Relaxed structures: TiPtS4

One point defect at a time was put into TiPtS4: Ti-on-S antisite (next to 3 Ti); Pt-on-Ti antisite; Pt vacancy. The perfect cell has 24 atoms. Its lattice was held, and the atoms relaxed.

A neutral Ti-on-S antisite (next to 3 Ti) in TiPtS4 (P-3m1), 24-atom cell, relaxed in PBE+D3(BJ):
{"group": "P3m1", "cell": {"a": 6.954, "c": 10.427}, "sites": [["Pt", "1b", "1/3", "2/3", 0.4968], ["Pt", "3d", 0.3336, 0.1668, 0.4888], ["S", "1a", 0, 0, 0.6135], ["S", "1c", "2/3", "1/3", 0.3669], ["S", "1c", "2/3", "1/3", 0.8655], ["S", "3d", 0.0019, 0.5009, 0.1341], ["S", "3d", 0.1639, 0.3277, 0.8702], ["S", "3d", 0.1673, 0.3346, 0.3634], ["S", "3d", 0.505, 0.01, 0.6155], ["Ti", "1a", 0, 0, 0.2518], ["Ti", "1b", "1/3", "2/3", 0.0022], ["Ti", "3d", 0.3443, 0.1722, 0.9957]]}

A neutral Pt-on-Ti antisite in TiPtS4 (P-3m1), 24-atom cell, relaxed in PBE+D3(BJ):
24
Lattice="6.9536 0 0 -3.4768 6.022 0 0 0 10.4272" pbc="T T T"
Ti 3.297 0.015 0.005
Ti 5.165 3.078 0.015
Ti 1.798 3.164 0.025
Pt 3.563 5.853 0.015
S 0.02 1.906 1.23
S 3.424 2.077 1.398
S 1.725 5.059 1.404
S -1.663 4.941 1.526
S 1.708 1.033 3.959
S 5.202 1.032 3.951
S -0.008 4.014 3.96
S 3.444 4.032 3.969
Pt 3.457 0.017 5.21
Pt 6.93 0.022 5.228
Pt 1.717 3.027 5.247
Pt 5.192 3.031 5.228
S -0.035 2.023 6.506
S 3.465 2.004 6.497
S -1.755 5.046 6.488
S 1.711 5.049 6.498
S 3.489 3.9 8.931
S 1.693 1.026 9.053
S -0.051 4.086 9.059
S 5.275 0.925 9.227

A neutral Pt vacancy in TiPtS4 (P-3m1), 24-atom cell, relaxed in PBE+D3(BJ):
23
Lattice="6.9536 0 0 -3.4768 6.022 0 0 0 10.4272" pbc="T T T"
Ti 1.714 2.994 0.002
S 0.001 1.982 1.378
S 3.473 1.962 1.399
S -1.728 4.997 1.372
S 1.745 5.002 1.39
S 2.067 1.331 3.726
S 0.003 3.986 3.937
S 5.342 0.812 4.16
S 3.642 4.45 4.366
Pt 3.359 0 5.158
Pt 5.27 2.901 5.212
Pt 1.784 3.105 5.267
S -2.211 5.085 6.059
S 0.09 1.794 6.265
S 3.487 1.983 6.487
S 1.278 4.89 6.699
S 1.737 0.982 9.035
S 5.223 0.983 9.047
S 0.028 3.988 9.026
S 3.477 3.988 9.053
Ti 3.49 0.005 10.423
Ti 5.209 3.006 10.426
Ti 3.48 6.002 10.426
